Relaxed structures: NbW3Se8

A uniaxial stress strained NbW3Se8 along [001]. Positive strain is tensile. Indices refer to the conventional cell of the ordered crystal (Imm2). On the hexagonal axes of the simpler crystal in which Nb and W aren't told apart, [001] is of the type <10-10>. The atoms and the rest of the lattice relaxed, so that the only stress is the imposed one.

NbW3Se8 (Imm2), -1.5% uniaxial strain along [001], relaxed in PBE+D3(BJ) (VASP):
{"group": "Imm2", "cell": {"a": 3.328, "b": 25.371, "c": 5.659}, "sites": [["Nb", "2a", 0, 0, 0.3254], ["Se", "4d", 0, 0.0657, 0.6712], ["Se", "4d", 0, 0.1838, 0.3316], ["Se", "4d", 0, 0.3162, 0.3315], ["Se", "4d", 0, 0.4317, 0.6659], ["W", "2b", 0, 0.5, 0.3419], ["W", "4d", 0, 0.25, 0.6662]]}

NbW3Se8 (Imm2), -3% uniaxial strain along [001], relaxed in PBE+D3(BJ) (VASP):
{"group": "Imm2", "cell": {"a": 3.341, "b": 25.418, "c": 5.573}, "sites": [["Nb", "2a", 0, 0, 0.6744], ["Se", "4d", 0, 0.0659, 0.3273], ["Se", "4d", 0, 0.1837, 0.6701], ["Se", "4d", 0, 0.3163, 0.6702], ["Se", "4d", 0, 0.4316, 0.3322], ["W", "2b", 0, 0.5, 0.6581], ["W", "4d", 0, 0.25, 0.334]]}

NbW3Se8 (Imm2), -4.5% uniaxial strain along [001], relaxed in PBE+D3(BJ) (VASP):
{"group": "Imm2", "cell": {"a": 3.355, "b": 25.464, "c": 5.487}, "sites": [["Nb", "2a", 0, 0, 0.6741], ["Se", "4d", 0, 0.066, 0.3255], ["Se", "4d", 0, 0.1836, 0.6719], ["Se", "4d", 0, 0.3165, 0.672], ["Se", "4d", 0, 0.4315, 0.3302], ["W", "2b", 0, 0.5, 0.6583], ["W", "4d", 0, 0.25, 0.3341]]}

NbW3Se8 (Imm2), -4.5% uniaxial strain along [001], other dimensions held, relaxed in PBE+D3(BJ) (VASP):
{"group": "Imm2", "cell": {"a": 3.317, "b": 25.319, "c": 5.487}, "sites": [["Nb", "2a", 0, 0, 0.6744], ["Se", "4d", 0, 0.0666, 0.3272], ["Se", "4d", 0, 0.1829, 0.6705], ["Se", "4d", 0, 0.3171, 0.6706], ["Se", "4d", 0, 0.4309, 0.3315], ["W", "2b", 0, 0.5, 0.6589], ["W", "4d", 0, 0.25, 0.3336]]}
